Sn2Ta3SbO12 (P1)

This crystal was derived from SnNb2O6 (C2/c) by replacing Nb by Sb, then replacing 75% of the Sb by Ta in an ordered pattern.

How was it computed?
Structure relaxed by r2SCAN in our DFT code. Relaxed separately: the hybrid HSE06 (our DFT code).

Computing times, on virtual CPUs of a shared AMD EPYC server
Method | k-points | One run
r2SCAN (our DFT code) | 5×5×4 | 3.4 min on 1 CPU
HLE17 (VASP) | 5×5×4 | not given
HSE06 (our DFT code) | 3×3×3 | 1.7 min on 2 CPUs
HSEsol (VASP) | 3×3×2 | not given
One run is the wall time to compute the 18-atom cell from scratch, at fixed geometry with those k-points, plus any analysis of its bands, orbitals and charges, which differs between methods. Semilocal runs correct the energies, forces and stresses of HSE06 (our DFT code) for a coarse k-mesh, and a single run's time leaves them out.

Spin-orbit coupling is left out of the properties listed below, though the crystal holds Sb. The HSE06 k-mesh is coarse, which can put its gap about 0.1 eV off.

Where are the atoms?
The crystal is triclinic, P1 (No. 1), with a = 4.855 Å, b = 5.546 Å, c = 8.982 Å, α = 89.0°, β = 74.4°, γ = 89.9°. Its sites are O (0.845, 0.405, 0.144), (0.151, 0.603, 0.851), (0.999, 0.098, 0.853), (0.011, 0.907, 0.144), (0.404, 0.067, 0.284), (0.603, 0.933, 0.709), (0.688, 0.433, 0.712), (0.313, 0.569, 0.282), (0.721, 0.646, 0.435), (0.283, 0.355, 0.561), (0.155, 0.853, 0.559), (0.847, 0.147, 0.434); Ta (0.576, 0.344, 0.337), (0.413, 0.661, 0.663), (0.926, 0.165, 0.664); Sb (0.069, 0.846, 0.348); Sn (0.765, 0.737, 0.010), (0.230, 0.231, 0.010).

What does the calculation predict?
Property | Method and value
Band gap (eV) | r2SCAN gives 2.16, HSE06 gives 2.86
Formation energy (eV/atom) | r2SCAN gives −2.430, HSE06 gives −2.268
Volume per atom (Å³) | r2SCAN gives 12.94, HSE06 gives 12.95

In r2SCAN the gap is indirect; the valence edge is mainly Sn s and O p.

What is known of its stability?
At 0 K, r2SCAN finds no imaginary vibration at the zone centre. Its r2SCAN energy of mixing from SnSb2O6 and SnTa2O6 in the C2/c structure is −12 meV/atom.